Relaxed structures: Cs2NaFeF6

Biaxial strain was applied to Cs2NaFeF6 in the (001) plane. Positive strain is tensile. The atoms and the rest of the lattice relaxed, so that the only stress is the imposed one.

Cs2NaFeF6 (Fm-3m), -1.5% biaxial strain in the (001) plane, spin-polarized, relaxed in PBEsol (GPAW):
{"group": "I4/mmm", "cell": {"a": 6.06, "c": 8.83}, "sites": [["Cs", "4d", 0, 0.5, 0.25], ["F", "4e", 0, 0, 0.2235], ["F", "8h", 0.229, 0.229, 0], ["Fe", "2a", 0, 0, 0], ["Na", "2b", 0, 0, 0.5]]}

Cs2NaFeF6 (Fm-3m), -3% biaxial strain in the (001) plane, spin-polarized, relaxed in PBEsol (GPAW):
{"group": "I4/mmm", "cell": {"a": 5.967, "c": 8.989}, "sites": [["Cs", "4d", 0, 0.5, 0.25], ["F", "4e", 0, 0, 0.22], ["F", "8h", 0.2315, 0.2315, 0], ["Fe", "2a", 0, 0, 0], ["Na", "2b", 0, 0, 0.5]]}

Cs2NaFeF6 (Fm-3m), -4.5% biaxial strain in the (001) plane, spin-polarized, relaxed in PBEsol (GPAW):
{"group": "I4/mmm", "cell": {"a": 5.875, "c": 9.175}, "sites": [["Cs", "4d", 0, 0.5, 0.25], ["F", "4e", 0, 0, 0.216], ["F", "8h", 0.2339, 0.2339, 0], ["Fe", "2a", 0, 0, 0], ["Na", "2b", 0, 0, 0.5]]}

Cs2NaFeF6 (Fm-3m), -4.5% biaxial strain in the (001) plane, other dimensions held, spin-polarized, relaxed in PBEsol (GPAW):
{"group": "I4/mmm", "cell": {"a": 5.875, "c": 8.7}, "sites": [["Cs", "4d", 0, 0.5, 0.25], ["F", "4e", 0, 0, 0.2262], ["F", "8h", 0.2335, 0.2335, 0], ["Fe", "2a", 0, 0, 0], ["Na", "2b", 0, 0, 0.5]]}
